Relaxed structures: BaSrMgH6

In BaSrMgH6, every Ba atom was replaced by Ca or Pb. Each began in the structure of BaSrMgH6, and the atoms and the lattice relaxed within its symmetry.

BaSrMgH6 (P3m1), relaxed in HSE06 (VASP):
{"group": "P3m1", "cell": {"a": 5.577, "c": 4.367}, "sites": [["Ba", "1c", "2/3", "1/3", 0.7317], ["H", "3d", 0.1753, 0.3506, 0.7715], ["H", "3d", 0.3459, 0.173, 0.2313], ["Mg", "1a", 0, 0, 0.004], ["Sr", "1b", "1/3", "2/3", 0.2557]]}

BaSrMgH6 (P3m1), relaxed in PBEsol (VASP):
{"group": "P3m1", "cell": {"a": 5.516, "c": 4.317}, "sites": [["Ba", "1c", "2/3", "1/3", 0.7318], ["H", "3d", 0.1771, 0.3543, 0.7688], ["H", "3d", 0.3498, 0.1749, 0.2331], ["Mg", "1a", 0, 0, 0.0038], ["Sr", "1b", "1/3", "2/3", 0.2588]]}

BaSrMgH6 (P3m1), relaxed in N12 (VASP):
{"group": "P3m1", "cell": {"a": 5.505, "c": 4.322}, "sites": [["Ba", "1c", "2/3", "1/3", 0.7314], ["H", "3d", 0.1754, 0.3507, 0.7707], ["H", "3d", 0.3462, 0.1731, 0.232], ["Mg", "1a", 0, 0, 0.005], ["Sr", "1b", "1/3", "2/3", 0.2555]]}

BaSrMgH6 (P3m1), relaxed in LAK (VASP):
{"group": "P3m1", "cell": {"a": 5.623, "c": 4.42}, "sites": [["Ba", "1c", "2/3", "1/3", 0.7295], ["H", "3d", 0.1741, 0.3482, 0.7739], ["H", "3d", 0.3419, 0.171, 0.2302], ["Mg", "1a", 0, 0, 0.0045], ["Sr", "1b", "1/3", "2/3", 0.2536]]}

BaSrMgH6 (P3m1), relaxed in HSEsol (VASP):
{"group": "P3m1", "cell": {"a": 5.521, "c": 4.321}, "sites": [["Ba", "1c", "2/3", "1/3", 0.7315], ["H", "3d", 0.1763, 0.3527, 0.7697], ["H", "3d", 0.348, 0.174, 0.2325], ["Mg", "1a", 0, 0, 0.0037], ["Sr", "1b", "1/3", "2/3", 0.2584]]}

BaSrMgH6 (P3m1), relaxed in WC (SIESTA):
{"group": "P3m1", "cell": {"a": 5.553, "c": 4.326}, "sites": [["Ba", "1c", "2/3", "1/3", 0.7316], ["H", "3d", 0.1773, 0.3546, 0.7677], ["H", "3d", 0.3498, 0.1749, 0.2345], ["Mg", "1a", 0, 0, 0.0045], ["Sr", "1b", "1/3", "2/3", 0.257]]}

SrCaMgH6 (P3m1), unstable to distortion according to a learned potential, relaxed in HSE06 (VASP):
{"group": "P3m1", "cell": {"a": 5.377, "c": 4.043}, "sites": [["Ca", "1c", "2/3", "1/3", 0.7454], ["H", "3d", 0.1781, 0.3561, 0.76], ["H", "3d", 0.3621, 0.1811, 0.238], ["Mg", "1a", 0, 0, 0.9959], ["Sr", "1b", "1/3", "2/3", 0.2647]]}

SrCaMgH6 (P3m1), unstable to distortion according to a learned potential, relaxed in PBEsol (VASP):
{"group": "P3m1", "cell": {"a": 5.321, "c": 4.007}, "sites": [["Ca", "1c", "2/3", "1/3", 0.7444], ["H", "3d", 0.1799, 0.3599, 0.7586], ["H", "3d", 0.3661, 0.1831, 0.2399], ["Mg", "1a", 0, 0, 0.9957], ["Sr", "1b", "1/3", "2/3", 0.2643]]}

SrCaMgH6 (P3m1), unstable to distortion according to a learned potential, relaxed in r2SCAN (VASP):
{"group": "P3m1", "cell": {"a": 5.376, "c": 4.042}, "sites": [["Ca", "1c", "2/3", "1/3", 0.7447], ["H", "3d", 0.1776, 0.3552, 0.7612], ["H", "3d", 0.3617, 0.1808, 0.2367], ["Mg", "1a", 0, 0, 0.9958], ["Sr", "1b", "1/3", "2/3", 0.2659]]}

SrCaMgH6 (P3m1), unstable to distortion according to a learned potential, relaxed in N12 (VASP):
{"group": "P3m1", "cell": {"a": 5.288, "c": 4.0}, "sites": [["Ca", "1c", "2/3", "1/3", 0.7468], ["H", "3d", 0.1785, 0.357, 0.7592], ["H", "3d", 0.3634, 0.1817, 0.2385], ["Mg", "1a", 0, 0, 0.9949], ["Sr", "1b", "1/3", "2/3", 0.2652]]}

SrCaMgH6 (P3m1), unstable to distortion according to a learned potential, relaxed in LDA (ABINIT):
{"group": "P3m1", "cell": {"a": 5.243, "c": 3.965}, "sites": [["Ca", "1c", "2/3", "1/3", 0.7438], ["H", "3d", 0.1806, 0.3611, 0.7579], ["H", "3d", 0.3677, 0.1839, 0.2407], ["Mg", "1a", 0, 0, 0.9958], ["Sr", "1b", "1/3", "2/3", 0.2644]]}

SrCaMgH6 (P3m1), unstable to distortion according to a learned potential, relaxed in LAK (VASP):
{"group": "P3m1", "cell": {"a": 5.392, "c": 4.07}, "sites": [["Ca", "1c", "2/3", "1/3", 0.7494], ["H", "3d", 0.1768, 0.3536, 0.7609], ["H", "3d", 0.3607, 0.1804, 0.2354], ["Mg", "1a", 0, 0, 0.9952], ["Sr", "1b", "1/3", "2/3", 0.2665]]}

SrCaMgH6 (P3m1), unstable to distortion according to a learned potential, relaxed in HSEsol (VASP):
{"group": "P3m1", "cell": {"a": 5.325, "c": 4.009}, "sites": [["Ca", "1c", "2/3", "1/3", 0.744], ["H", "3d", 0.1791, 0.3581, 0.7591], ["H", "3d", 0.364, 0.182, 0.2394], ["Mg", "1a", 0, 0, 0.9962], ["Sr", "1b", "1/3", "2/3", 0.2644]]}

SrCaMgH6 (P3m1), unstable to distortion according to a learned potential, relaxed in WC (SIESTA):
{"group": "P3m1", "cell": {"a": 5.353, "c": 4.006}, "sites": [["Ca", "1c", "2/3", "1/3", 0.747], ["H", "3d", 0.1801, 0.3602, 0.7573], ["H", "3d", 0.3666, 0.1833, 0.2406], ["Mg", "1a", 0, 0, 0.9947], ["Sr", "1b", "1/3", "2/3", 0.2647]]}

SrPbMgH6 (P3m1), relaxed in PBEsol (VASP):
{"group": "P3m1", "cell": {"a": 5.463, "c": 4.125}, "sites": [["H", "3d", 0.1822, 0.3644, 0.7742], ["H", "3d", 0.3426, 0.1713, 0.2711], ["Mg", "1a", 0, 0, 0.9645], ["Pb", "1c", "2/3", "1/3", 0.64], ["Sr", "1b", "1/3", "2/3", 0.2598]]}

SrPbMgH6 (P3m1), relaxed in r2SCAN (VASP):
{"group": "P3m1", "cell": {"a": 5.562, "c": 4.179}, "sites": [["H", "3d", 0.1785, 0.357, 0.7821], ["H", "3d", 0.3423, 0.1712, 0.2718], ["Mg", "1a", 0, 0, 0.9661], ["Pb", "1c", "2/3", "1/3", 0.6154], ["Sr", "1b", "1/3", "2/3", 0.2569]]}

SrPbMgH6 (P3m1), relaxed in N12 (VASP):
{"group": "P3m1", "cell": {"a": 5.447, "c": 4.112}, "sites": [["H", "3d", 0.1802, 0.3603, 0.7745], ["H", "3d", 0.3401, 0.1701, 0.2698], ["Mg", "1a", 0, 0, 0.9667], ["Pb", "1c", "2/3", "1/3", 0.6427], ["Sr", "1b", "1/3", "2/3", 0.2577]]}

SrPbMgH6 (P3m1), relaxed in LDA (ABINIT):
{"group": "P3m1", "cell": {"a": 5.389, "c": 4.087}, "sites": [["H", "3d", 0.1831, 0.3662, 0.7731], ["H", "3d", 0.3418, 0.1709, 0.2704], ["Mg", "1a", 0, 0, 0.9647], ["Pb", "1c", "2/3", "1/3", 0.6438], ["Sr", "1b", "1/3", "2/3", 0.261]]}

SrPbMgH6 (P3m1), relaxed in LAK (VASP):
{"group": "P3m1", "cell": {"a": 5.613, "c": 4.248}, "sites": [["H", "3d", 0.1767, 0.3535, 0.7851], ["H", "3d", 0.3396, 0.1698, 0.2688], ["Mg", "1a", 0, 0, 0.9733], ["Pb", "1c", "2/3", "1/3", 0.6133], ["Sr", "1b", "1/3", "2/3", 0.2515]]}

SrPbMgH6 (P3m1), relaxed in HSEsol (VASP):
{"group": "P3m1", "cell": {"a": 5.489, "c": 4.124}, "sites": [["H", "3d", 0.1808, 0.3616, 0.7772], ["H", "3d", 0.3436, 0.1718, 0.2732], ["Mg", "1a", 0, 0, 0.9627], ["Pb", "1c", "2/3", "1/3", 0.6273], ["Sr", "1b", "1/3", "2/3", 0.2587]]}

SrPbMgH6 (P3m1), relaxed in WC (SIESTA):
{"group": "P3m1", "cell": {"a": 5.515, "c": 4.138}, "sites": [["H", "3d", 0.1829, 0.3658, 0.7764], ["H", "3d", 0.341, 0.1705, 0.2729], ["Mg", "1a", 0, 0, 0.9579], ["Pb", "1c", "2/3", "1/3", 0.6348], ["Sr", "1b", "1/3", "2/3", 0.2596]]}

SrPbMgH6 (P3m1), held on the lattice of BaSrMgH6, relaxed in HSE06 (VASP):
{"group": "P3m1", "cell": {"a": 5.577, "c": 4.367}, "sites": [["H", "3d", 0.1785, 0.357, 0.7883], ["H", "3d", 0.3429, 0.1714, 0.2754], ["Mg", "1a", 0, 0, 0.9626], ["Pb", "1c", "2/3", "1/3", 0.6032], ["Sr", "1b", "1/3", "2/3", 0.243]]}

SrPbMgH6 (P3m1), held on the lattice of BaSrMgH6, relaxed in PBEsol (VASP):
{"group": "P3m1", "cell": {"a": 5.516, "c": 4.318}, "sites": [["H", "3d", 0.1816, 0.3632, 0.7819], ["H", "3d", 0.3418, 0.1709, 0.2734], ["Mg", "1a", 0, 0, 0.9635], ["Pb", "1c", "2/3", "1/3", 0.6187], ["Sr", "1b", "1/3", "2/3", 0.2521]]}

SrPbMgH6 (P3m1), held on the lattice of BaSrMgH6, relaxed in r2SCAN (VASP):
{"group": "P3m1", "cell": {"a": 5.585, "c": 4.371}, "sites": [["H", "3d", 0.1778, 0.3556, 0.7898], ["H", "3d", 0.3422, 0.1711, 0.2736], ["Mg", "1a", 0, 0, 0.9654], ["Pb", "1c", "2/3", "1/3", 0.6003], ["Sr", "1b", "1/3", "2/3", 0.2444]]}

SrPbMgH6 (P3m1), held on the lattice of BaSrMgH6, relaxed in N12 (VASP):
{"group": "P3m1", "cell": {"a": 5.505, "c": 4.322}, "sites": [["H", "3d", 0.1793, 0.3585, 0.7847], ["H", "3d", 0.3401, 0.17, 0.2722], ["Mg", "1a", 0, 0, 0.9642], ["Pb", "1c", "2/3", "1/3", 0.6168], ["Sr", "1b", "1/3", "2/3", 0.248]]}

SrPbMgH6 (P3m1), held on the lattice of BaSrMgH6, relaxed in LDA (ABINIT):
{"group": "P3m1", "cell": {"a": 5.458, "c": 4.284}, "sites": [["H", "3d", 0.1824, 0.3649, 0.7813], ["H", "3d", 0.3407, 0.1704, 0.2728], ["Mg", "1a", 0, 0, 0.9636], ["Pb", "1c", "2/3", "1/3", 0.6199], ["Sr", "1b", "1/3", "2/3", 0.2539]]}

SrPbMgH6 (P3m1), held on the lattice of BaSrMgH6, relaxed in LAK (VASP):
{"group": "P3m1", "cell": {"a": 5.623, "c": 4.421}, "sites": [["H", "3d", 0.1759, 0.3518, 0.7925], ["H", "3d", 0.339, 0.1695, 0.2708], ["Mg", "1a", 0, 0, 0.9738], ["Pb", "1c", "2/3", "1/3", 0.6005], ["Sr", "1b", "1/3", "2/3", 0.2358]]}

SrPbMgH6 (P3m1), held on the lattice of BaSrMgH6, relaxed in HSEsol (VASP):
{"group": "P3m1", "cell": {"a": 5.521, "c": 4.321}, "sites": [["H", "3d", 0.1803, 0.3606, 0.7845], ["H", "3d", 0.3431, 0.1715, 0.2755], ["Mg", "1a", 0, 0, 0.9613], ["Pb", "1c", "2/3", "1/3", 0.6099], ["Sr", "1b", "1/3", "2/3", 0.2491]]}

SrPbMgH6 (P3m1), held on the lattice of BaSrMgH6, relaxed in WC (SIESTA):
{"group": "P3m1", "cell": {"a": 5.553, "c": 4.327}, "sites": [["H", "3d", 0.1823, 0.3647, 0.7835], ["H", "3d", 0.3406, 0.1703, 0.2748], ["Mg", "1a", 0, 0, 0.9578], ["Pb", "1c", "2/3", "1/3", 0.6173], ["Sr", "1b", "1/3", "2/3", 0.2502]]}
